Relaxed structures: KI

Hydrostatic pressure was applied to KI. The atoms and the lattice relaxed at each pressure.

KI (Fm-3m), at 1.5 GPa, relaxed in r2SCAN (VASP):
{"group": "Fm-3m", "cell": {"a": 6.873}, "sites": [["I", "4b", 0, 0, 0.5], ["K", "4a", 0, 0, 0]]}

KI (Fm-3m), at 1.5 GPa, relaxed in PBEsol (Quantum ESPRESSO):
{"group": "Fm-3m", "cell": {"a": 6.783}, "sites": [["I", "4b", 0, 0, 0.5], ["K", "4a", 0, 0, 0]]}

KI (Fm-3m), at 1.5 GPa, relaxed in r2SCAN+D3(BJ) (GPAW):
{"group": "Fm-3m", "cell": {"a": 6.808}, "sites": [["I", "4b", 0, 0, 0.5], ["K", "4a", 0, 0, 0]]}

KI (Fm-3m), at 1.5 GPa, relaxed in LDA (CP2K):
{"group": "Fm-3m", "cell": {"a": 6.661}, "sites": [["I", "4b", 0, 0, 0.5], ["K", "4a", 0, 0, 0]]}

KI (Fm-3m), at 3 GPa, relaxed in r2SCAN (VASP):
{"group": "Fm-3m", "cell": {"a": 6.723}, "sites": [["I", "4b", 0, 0, 0.5], ["K", "4a", 0, 0, 0]]}

KI (Fm-3m), at 3 GPa, relaxed in r2SCAN+D3(BJ) (GPAW):
{"group": "Fm-3m", "cell": {"a": 6.667}, "sites": [["I", "4b", 0, 0, 0.5], ["K", "4a", 0, 0, 0]]}

KI (Fm-3m), at 3 GPa, relaxed in LDA (CP2K):
{"group": "Fm-3m", "cell": {"a": 6.533}, "sites": [["I", "4b", 0, 0, 0.5], ["K", "4a", 0, 0, 0]]}

KI (Fm-3m), at 4.5 GPa, relaxed in r2SCAN (VASP):
{"group": "Fm-3m", "cell": {"a": 6.608}, "sites": [["I", "4b", 0, 0, 0.5], ["K", "4a", 0, 0, 0]]}

KI (Fm-3m), at 4.5 GPa, relaxed in PBEsol (Quantum ESPRESSO):
{"group": "Fm-3m", "cell": {"a": 6.519}, "sites": [["I", "4b", 0, 0, 0.5], ["K", "4a", 0, 0, 0]]}

KI (Fm-3m), at 4.5 GPa, relaxed in r2SCAN+D3(BJ) (GPAW):
{"group": "Fm-3m", "cell": {"a": 6.558}, "sites": [["I", "4b", 0, 0, 0.5], ["K", "4a", 0, 0, 0]]}

KI (Fm-3m), at 4.5 GPa, relaxed in LDA (CP2K):
{"group": "Fm-3m", "cell": {"a": 6.433}, "sites": [["I", "4b", 0, 0, 0.5], ["K", "4a", 0, 0, 0]]}
